Monoclinic NbW3S7Se from first principles

The starting structure is that of WS2 (P6_3/mmc), with 1/8 of the S replaced by Se and 1/4 of the W replaced by Nb in one ordered arrangement.

How was it computed?
The geometry is from PBE+D3(BJ) (GPAW, 500 eV cutoff) under symmetry constraints.

Computing times, on virtual CPUs of a shared server
Method | k-points | One run
PBE+D3(BJ) (GPAW) | 6×9×3 | 2.3 min on 6 CPUs
r2SCAN (VASP) | 6×9×3 | not given
One run is the wall time to compute the 12-atom cell from scratch, at fixed geometry with those k-points, plus any analysis of its bands, orbitals and charges, which differs between methods.

The density of states is a broadened average over interpolated bands, and can be 20% or more from the value at the Fermi level itself. The formation energy's elemental references include the S8 molecule. The k-mesh alone can make changes of about 3% in the density of states, so its trend here is hardly resolved.

What does the calculation predict?
Property | PBE+D3(BJ)
Formation energy (eV/atom) | −0.969
Volume per atom (Å³) | 17.90
Density of states within 0.4 eV of E_F (states/eV per atom) | 0.23

It has no band gap in PBE+D3(BJ), and the states at the Fermi level are mainly W d, Nb d and S p.

Where are the atoms?
data_NbW3S7Se
_symmetry_space_group_name_H-M 'Pm'
_symmetry_Int_Tables_number 6
_cell_length_a 5.556
_cell_length_b 3.208
_cell_length_c 12.053
_cell_angle_alpha 90
_cell_angle_beta 90.04
_cell_angle_gamma 90
loop_
_atom_site_label
_atom_site_fract_x
_atom_site_fract_y
_atom_site_fract_z
S1 0.8376 0.5 0.8829
S2 0.1662 0.5 0.1191
S3 0.8366 0.5 0.6195
S4 0.6671 0 0.3752
S5 0.3286 0 0.8801
S6 0.6673 0 0.1167
S7 0.3288 0 0.6227
Se1 0.1671 0.5 0.3888
Nb1 0.6709 0 0.7514
W1 0.1626 0.5 0.7513
W2 0.8309 0.5 0.2462
W3 0.3363 0 0.2461